Relaxed structures: VSSe

Sheets with different numbers of (0001) layers were taken from layered VSSe, stacked as in the bulk. Each sheet stands free in vacuum, and its atoms and in-plane lattice relaxed.

VSSe (P3m1), relaxed in PBE+D3(BJ) (GPAW):
{"group": "P3m1", "cell": {"a": 3.221, "c": 5.779}, "sites": [["S", "1a", 0, 0, 0.7432], ["Se", "1c", "2/3", "1/3", 0.2699], ["V", "1b", "1/3", "2/3", 0.9868]]}

A sheet of VSSe (P3m1), 1 layer, relaxed in PBE+D3(BJ) (GPAW) (doubtful):
3
Lattice="3.2186 0 0 -1.6093 2.7874 0 0 0 16.0442" pbc="T T F"
S 1.609 0.929 6.488
V 0 0 7.909
Se 0 1.858 9.555

A sheet of VSSe (P3m1), 2 layers, relaxed in PBE+D3(BJ) (GPAW):
6
Lattice="3.2162 0 0 -1.6081 2.7853 0 0 0 21.8249" pbc="T T F"
S 1.608 0.928 6.465
V 0 0 7.896
Se 0 1.857 9.528
S 1.608 0.928 12.297
V 0 0 13.703
Se 0 1.857 15.356

A sheet of VSSe (P3m1), 3 layers, relaxed in PBE+D3(BJ) (GPAW):
9
Lattice="3.2167 0 0 -1.6083 2.7857 0 0 0 27.6056" pbc="T T F"
S 1.608 0.929 6.457
V 0 0 7.89
Se 0 1.857 9.52
S 1.608 0.929 12.278
V 0 0 13.69
Se 0 1.857 15.328
S 1.608 0.929 18.086
V 0 0 19.49
Se 0 1.857 21.144

A sheet of VSSe (P3m1), 4 layers, relaxed in PBE+D3(BJ) (GPAW):
12
Lattice="3.2175 0 0 -1.6088 2.7865 0 0 0 33.3863" pbc="T T F"
S 1.609 0.929 6.45
V 0 0 7.882
Se 0 1.858 9.512
S 1.609 0.929 12.269
V 0 0 13.682
Se 0 1.858 15.319
S 1.609 0.929 18.067
V 0 0 19.477
Se 0 1.858 21.115
S 1.609 0.929 23.876
V 0 0 25.279
Se 0 1.858 26.932
